Tetragonal Ir2RhCu from first principles

Ir2RhCu was built from Ir2RhPt (I-4m2) by replacing Pt by Cu.

Method
r2SCAN: meta-GGA DFT (our DFT code), gave the structure
PBEsol: plane-wave DFT (our DFT code), relaxed for itself

Computing times, on virtual CPUs of a shared AMD EPYC server
Method | k-points | One run
r2SCAN (our DFT code) | 13×13×13 | 66 s on 1 CPU
PBEsol (our DFT code) | 13×13×13 | 42 s on 1 CPU
r2SCAN-L (VASP) | 13×13×13 | not given
SCAN (GPAW) | 13×13×13 | not given
HSE06 (our DFT code) | 11×11×11 | 62 s on 8 CPUs
HSEsol (our DFT code) | 11×11×11 | 48 s on 8 CPUs
One run is the wall time to compute the 4-atom cell from scratch, at fixed geometry with those k-points, plus any analysis of its bands, orbitals and charges, which differs between methods.

The plasma energy is the unscreened one, from the bands' slopes on the Fermi surface, which was sampled on a fine grid of its own, and not on the k-mesh. It is not the plasmon's energy, which is shifted by transitions between bands. Among metals that have been measured, Drude fits to optical data mostly come within 10% of such values for simple and noble metals. They are up to about 40% lower for transition metals and their compounds, and lower still for strongly correlated ones. The mean over directions is a root mean square, and can be far from the value in any one direction: here the values in the basal plane and along c differ by a factor of up to 1.9. Spin-orbit coupling can matter with Ir: in tests on metals with 5d elements, it lowered the plasma energy by 5% typically and 17% at most. The product ρλ of resistivity and mean free path follows from the Fermi surface alone, which was sampled on a fine grid of its own, and not on the k-mesh. It assumes one mean free path λ for all electrons, and gives neither ρ nor λ by itself. The smaller it is, the less resistivity a thin film's or wire's surfaces add. As a guide to real films it is rough: among metals that have been measured, fits to resistivity against thickness match it for some, and are larger for most, at times tenfold. The mean over directions is a harmonic one, and can be far from the value in any one direction: here the values in the basal plane and along c differ by a factor of up to 2.4. Spin-orbit coupling can matter with Ir: in tests on W and Pt, it raised ρλ by 10 to 25%. The resistivity is only the part that phonons cause in a perfect, ordered crystal, by the Boltzmann equation with harmonic phonons and no thermal expansion. In tests, half of 74 compounds measured 1.1 to 2 times r2SCAN's value, or 1.2 to 2.1 times PBEsol's, in part from their defects. A quarter measured more, carbides often several times as much, and a few about a third less than was computed. Spin-orbit coupling is left out, and can matter with Ir: in tests with Ta, W, Re, Ir and Pt, leaving it out put the resistivity 4 to 36% low. The mean over directions is the inverse of the mean conductivity, and is near a polycrystal's value.

Structure
The crystal is tetragonal (I-4m2). Its primitive cell in fractional coordinates:
a, b, c = 4.633, 4.633, 4.633 Å; α, β, γ = 131.96°, 131.96°, 70.29°
Rh 0 0 0
Ir 0.5 0.5 0
Ir 0.25 0.75 0.5
Cu 0.75 0.25 0.5

Properties
Volume per atom (Å³): r2SCAN gives 13.47, PBEsol gives 13.30
Resistivity from phonons at 300 K (mean over directions), in μΩ cm: r2SCAN gives 12.5, PBEsol gives 12.0
Drude plasma energy (mean over directions), in eV: r2SCAN gives 5.96, PBEsol gives 5.96
Resistivity times mean free path, ρλ (mean over directions), in 10⁻¹⁶ Ω m²: r2SCAN gives 6.84, PBEsol gives 6.47

It has no band gap in r2SCAN, and the states at the Fermi level are mainly Ir d and Rh d. It has none in HSE06 or HSEsol either.

Stability
At 0 K, r2SCAN finds no imaginary vibration in a supercell of 500 atoms.